Relaxed structures: YNiP2

Films of YNiP2 with (100) faces were cut to different thicknesses. Each has the bulk's composition, and bare surfaces. Indices refer to the conventional cell of the ordered crystal (I-4m2). The in-plane lattice was held at the bulk's, and all atoms relaxed.

YNiP2 (I-4m2), relaxed in r2SCAN+rVV10:
{"group": "I-4m2", "cell": {"a": 3.801, "c": 9.103}, "sites": [["Ni", "2d", 0, 0.5, 0.75], ["P", "4e", 0, 0, 0.3743], ["Y", "2a", 0, 0, 0]]}

The (100) surface of YNiP2 (I-4m2), 3.8 Å film, relaxed in r2SCAN:
8
Lattice="3.8113 0 0 0 9.1253 0 0 0 14.8862" pbc="T T F"
P 1.906 0.122 6.305
Ni 1.906 2.353 6.548
P 0 3.449 6.638
Y 1.906 5.483 6.797
Y 0 0.92 8.089
P 1.906 8.012 8.248
Ni 0 6.915 8.339
P 0 4.685 8.582

The (100) surface of YNiP2 (I-4m2), 3.8 Å film, relaxed in PBEsol:
8
Lattice="3.7717 0 0 0 9.0799 0 0 0 14.8862" pbc="T T F"
P 1.886 0.135 6.293
Ni 1.886 2.343 6.572
P 0 3.429 6.654
Y 1.886 5.442 6.794
Y 0 0.902 8.092
P 1.886 7.969 8.232
Ni 0 6.883 8.315
P 0 4.675 8.593

The (100) surface of YNiP2 (I-4m2), 3.8 Å film, relaxed in r2SCAN+rVV10:
8
Lattice="3.8012 0 0 0 9.1027 0 0 0 14.8862" pbc="T T F"
P 1.901 0.106 6.312
Ni 1.901 2.338 6.535
P 0 3.447 6.615
Y 1.901 5.487 6.788
Y 0 0.936 8.098
P 1.901 7.999 8.271
Ni 0 6.89 8.351
P 0 4.657 8.574

The (100) surface of YNiP2 (I-4m2), 5.7 Å film, relaxed in r2SCAN:
12
Lattice="3.8113 0 0 0 9.1253 0 0 0 16.7724" pbc="T T F"
P 1.906 1.081 6.438
P 1.906 8.036 6.436
Y 1.906 4.59 6.627
Ni 0 6.884 6.606
Y 0 0.035 8.386
Ni 1.906 2.222 8.386
P 0 3.339 8.386
P 0 5.695 8.386
Y 1.906 4.59 10.146
Ni 0 6.884 10.167
P 1.906 1.081 10.334
P 1.906 8.036 10.337

The (100) surface of YNiP2 (I-4m2), 5.7 Å film, relaxed in PBEsol:
12
Lattice="3.7717 0 0 0 9.0799 0 0 0 16.7724" pbc="T T F"
P 1.886 1.097 6.445
P 1.886 7.995 6.476
Y 1.886 4.544 6.638
Ni 0 6.85 6.608
Y 0 0.039 8.386
Ni 1.886 2.213 8.386
P 0 3.321 8.386
P 0 5.664 8.386
Y 1.886 4.544 10.135
Ni 0 6.85 10.164
P 1.886 1.097 10.328
P 1.886 7.995 10.296

The (100) surface of YNiP2 (I-4m2), 5.7 Å film, relaxed in r2SCAN+rVV10:
12
Lattice="3.8012 0 0 0 9.1027 0 0 0 16.7724" pbc="T T F"
P 1.901 1.087 6.437
P 1.901 8.017 6.439
Y 1.901 4.57 6.621
Ni 0 6.865 6.605
Y 0 0.035 8.386
Ni 1.901 2.216 8.386
P 0 3.331 8.386
P 0 5.681 8.386
Y 1.901 4.57 10.151
Ni 0 6.865 10.167
P 1.901 1.087 10.336
P 1.901 8.017 10.334

The (100) surface of YNiP2 (I-4m2), 7.5 Å film, relaxed in r2SCAN:
16
Lattice="3.8113 0 0 0 9.1253 0 0 0 18.6586" pbc="T T F"
P 1.906 0.968 6.445
P 1.906 7.93 6.386
Y 1.906 4.811 6.617
Ni 0 6.907 6.619
P 0 3.39 8.222
Ni 1.906 2.245 8.258
P 0 5.735 8.44
Y 0 9.076 8.392
P 1.906 1.172 10.218
Y 1.906 4.514 10.266
Ni 0 6.808 10.4
P 1.906 7.952 10.437
Y 0 0.249 12.041
Ni 1.906 2.345 12.04
P 0 5.531 12.213
P 0 3.368 12.272

The (100) surface of YNiP2 (I-4m2), 7.5 Å film, relaxed in PBEsol:
16
Lattice="3.7717 0 0 0 9.0799 0 0 0 18.6586" pbc="T T F"
P 1.886 7.896 6.426
P 1.886 0.989 6.455
Y 1.886 4.765 6.64
Ni 0 6.862 6.627
Ni 1.886 2.238 8.27
P 0 3.373 8.268
Y 0 9.028 8.401
P 0 5.71 8.45
P 1.886 1.17 10.208
Y 1.886 4.488 10.258
Ni 0 6.778 10.389
P 1.886 7.913 10.39
Y 0 0.225 12.019
Ni 1.886 2.322 12.032
P 0 3.356 12.232
P 0 5.529 12.203

The (100) surface of YNiP2 (I-4m2), 7.5 Å film, relaxed in r2SCAN+rVV10:
16
Lattice="3.8012 0 0 0 9.1027 0 0 0 18.6586" pbc="T T F"
P 1.901 0.984 6.445
P 1.901 7.919 6.392
Y 1.901 4.779 6.613
Ni 0 6.887 6.616
P 0 3.379 8.244
Ni 1.901 2.239 8.27
P 0 5.721 8.436
Y 0 9.054 8.393
P 1.901 1.169 10.223
Y 1.901 4.503 10.266
Ni 0 6.79 10.389
P 1.901 7.931 10.415
Y 0 0.228 12.045
Ni 1.901 2.335 12.043
P 0 5.535 12.213
P 0 3.368 12.267

The (100) surface of YNiP2 (I-4m2), 9.4 Å film, relaxed in r2SCAN:
20
Lattice="3.8113 0 0 0 9.1253 0 0 0 20.5448" pbc="T T F"
P 1.906 1.049 6.414
P 1.906 7.987 6.412
Y 1.906 4.702 6.599
Ni 0 6.886 6.591
Y 0 0.011 8.344
Ni 1.906 2.241 8.327
P 0 3.371 8.271
P 0 5.704 8.386
P 1.906 1.156 10.272
Y 1.906 4.506 10.272
Ni 0 6.837 10.272
P 1.906 8.007 10.272
Y 0 0.011 12.201
Ni 1.906 2.241 12.218
P 0 5.704 12.159
P 0 3.371 12.274
Y 1.906 4.702 13.946
Ni 0 6.886 13.954
P 1.906 1.049 14.131
P 1.906 7.987 14.133

The (100) surface of YNiP2 (I-4m2), 9.4 Å film, relaxed in PBEsol:
20
Lattice="3.7717 0 0 0 9.0799 0 0 0 20.5448" pbc="T T F"
P 1.886 1.064 6.441
P 1.886 7.949 6.463
Y 1.886 4.655 6.63
Ni 0 6.853 6.607
Ni 1.886 2.231 8.344
P 0 3.351 8.299
Y 0 0.01 8.369
P 0 5.678 8.4
P 1.886 1.158 10.272
Y 1.886 4.488 10.272
Ni 0 6.804 10.272
P 1.886 7.956 10.272
P 0 5.678 12.144
Y 0 0.01 12.175
Ni 1.886 2.231 12.201
P 0 3.351 12.246
Y 1.886 4.655 13.914
Ni 0 6.853 13.938
P 1.886 1.064 14.104
P 1.886 7.949 14.082

The (100) surface of YNiP2 (I-4m2), 9.4 Å film, relaxed in r2SCAN+rVV10:
20
Lattice="3.8012 0 0 0 9.1027 0 0 0 20.5448" pbc="T T F"
P 1.901 1.061 6.417
P 1.901 7.973 6.418
Y 1.901 4.673 6.598
Ni 0 6.868 6.591
Y 0 0.01 8.347
Ni 1.901 2.235 8.335
P 0 3.362 8.285
P 0 5.691 8.386
P 1.901 1.153 10.272
Y 1.901 4.499 10.272
Ni 0 6.819 10.272
P 1.901 7.982 10.272
Y 0 0.01 12.197
Ni 1.901 2.235 12.209
P 0 5.691 12.158
P 0 3.362 12.26
Y 1.901 4.673 13.946
Ni 0 6.868 13.954
P 1.901 1.061 14.128
P 1.901 7.973 14.127
